LiNi3Cu3Sn (Amm2)

The starting structure is that of Cu3Sn (P6_3/mmc), with 1/2 of the Sn replaced by Li and 1/2 of the Cu replaced by Ni in one ordered arrangement.

Structure relaxed by r2SCAN in the program VASP. Relaxed separately: PBEsol (VASP) and the machine-learned potential SevenNet-0.

Computing times, on virtual CPUs of a shared AMD EPYC server
Method | k-points | One run
r2SCAN (VASP) | 8×8×8 | not given
r2SCAN (GPAW) | 8×8×8 | 6.5 min on 8 CPUs
PBEsol (VASP) | 8×8×8 | not given
MS2 (VASP) | 8×8×8 | not given
SevenNet-0 | n/a | under 1 s on 1 CPU
One run is the wall time to compute the 8-atom cell from scratch, at fixed geometry with those k-points, plus any analysis of its bands, orbitals and charges, which differs between methods.

The properties listed below are for a state with no moment on Ni. The density of states is a broadened average over interpolated bands, and can be 20% or more from the value at the Fermi level itself.

Method | Formation energy (eV/atom) | Volume per atom (Å³) | Bulk modulus (GPa) | Density of states at E_F (states/eV per atom)
r2SCAN | −0.019 | 12.28 | n/a | 0.48
PBEsol | −0.062 | 12.13 | n/a | 0.49
SevenNet-0 | −0.060 | 12.50 | 133 | n/a

It has no band gap in r2SCAN, and the states at the Fermi level are mainly Ni d.

At 0 K, SevenNet-0 finds no imaginary vibration in a supercell of 64 atoms.

The crystal is orthorhombic (Amm2). Its primitive cell in JSON:
{"lattice_angstrom": [[0.0, 0.0, 4.1896], [-2.5926, -4.5227, 0.0], [2.5926, -4.5227, 0.0]], "species": ["Li", "Ni", "Ni", "Ni", "Cu", "Cu", "Cu", "Sn"], "fractional": [[0.0, 0.3363, 0.3363], [0.0, 0.851, 0.3192], [0.0, 0.3192, 0.851], [0.5, 0.1602, 0.1602], [0.0, 0.8447, 0.8447], [0.5, 0.6688, 0.1599], [0.5, 0.1599, 0.6688], [0.5, 0.6599, 0.6599]]}